Relaxed structures: MnAu4Ag

Films of MnAu4Ag were cut with (110) or (101) faces. Each has the bulk's composition, and bare surfaces. The in-plane lattice was held at the bulk's, and all atoms relaxed.

MnAu4Ag (P4/mmm), spin-polarized, not the ground state, relaxed in PBEsol:
{"group": "P4/mmm", "cell": {"a": 3.356, "c": 8.833}, "sites": [["Ag", "1d", 0.5, 0.5, 0.5], ["Au", "2g", 0, 0, 0.33], ["Au", "2h", 0.5, 0.5, 0.1577], ["Mn", "1a", 0, 0, 0]]}

The (110) surface of MnAu4Ag (P4/mmm), 9.5 Å film, spin-polarized, not the ground state, relaxed in r2SCAN:
24
Lattice="8.781 0 0 0 4.8597 0 0 0 20.1124" pbc="T T F"
Au 1.402 0 6.423
Ag 4.39 0 6.371
Au 7.379 0 6.423
Au 2.89 2.43 6.358
Au 5.891 2.43 6.358
Mn 0 2.43 6.464
Mn 0 0 8.828
Ag 4.39 2.43 8.813
Au 2.926 0 8.853
Au 5.855 0 8.853
Au 1.401 2.43 8.878
Au 7.38 2.43 8.878
Au 1.401 0 11.235
Au 7.38 0 11.235
Ag 4.39 0 11.299
Mn 0 2.43 11.285
Au 2.926 2.43 11.259
Au 5.855 2.43 11.259
Mn 0 0 13.648
Au 1.402 2.43 13.689
Ag 4.39 2.43 13.741
Au 7.379 2.43 13.689
Au 2.89 0 13.755
Au 5.891 0 13.755

The (110) surface of MnAu4Ag (P4/mmm), 9.5 Å film, spin-polarized, not the ground state, relaxed in PBEsol:
24
Lattice="8.8323 0 0 0 4.7466 0 0 0 20.1124" pbc="T T F"
Au 1.398 0 6.533
Ag 4.416 0 6.455
Au 7.434 0 6.533
Au 2.908 2.373 6.451
Au 5.925 2.373 6.451
Mn 0 2.373 6.557
Ag 4.416 2.373 8.838
Mn 0 0 8.874
Au 2.944 0 8.887
Au 5.888 0 8.887
Au 1.4 2.373 8.893
Au 7.432 2.373 8.893
Au 1.4 0 11.219
Au 7.432 0 11.219
Mn 0 2.373 11.239
Au 2.944 2.373 11.226
Au 5.888 2.373 11.226
Ag 4.416 0 11.274
Mn 0 0 13.556
Au 1.398 2.373 13.58
Au 7.434 2.373 13.58
Au 2.908 0 13.661
Au 5.925 0 13.661
Ag 4.416 2.373 13.658

The (101) surface of MnAu4Ag (P4/mmm), 9.4 Å film, spin-polarized, not the ground state, relaxed in r2SCAN:
18
Lattice="9.4288 0 0 0 3.4364 0 0 0 21.4169" pbc="T T F"
Au 0.636 1.718 6.546
Au 5.674 0 6.587
Ag 3.589 1.718 7.387
Mn 8.307 0 7.528
Au 1.667 0 8.52
Au 6.434 1.718 8.631
Au 4.347 0 9.602
Au 9.028 1.718 9.68
Mn 7.058 0 10.708
Ag 2.343 1.718 10.708
Au 5.087 1.718 11.737
Au 0.34 0 11.815
Au 7.682 1.718 12.786
Au 3.02 0 12.897
Mn 5.808 0 13.889
Ag 1.098 1.718 14.03
Au 8.442 0 14.83
Au 4.05 1.718 14.871

The (101) surface of MnAu4Ag (P4/mmm), 9.4 Å film, spin-polarized, not the ground state, relaxed in PBEsol:
18
Lattice="9.4485 0 0 0 3.3563 0 0 0 21.4169" pbc="T T F"
Au 0.565 1.678 6.632
Au 5.622 0 6.68
Ag 3.51 1.678 7.399
Mn 8.269 0 7.635
Au 1.602 0 8.575
Au 6.412 1.678 8.696
Au 4.311 0 9.579
Au 9.015 1.678 9.732
Mn 7.072 0 10.708
Ag 2.348 1.678 10.708
Au 5.13 1.678 11.685
Au 0.386 0 11.838
Au 7.733 1.678 12.721
Au 3.094 0 12.842
Mn 5.876 0 13.782
Ag 1.186 1.678 14.018
Au 8.523 0 14.737
Au 4.131 1.678 14.784
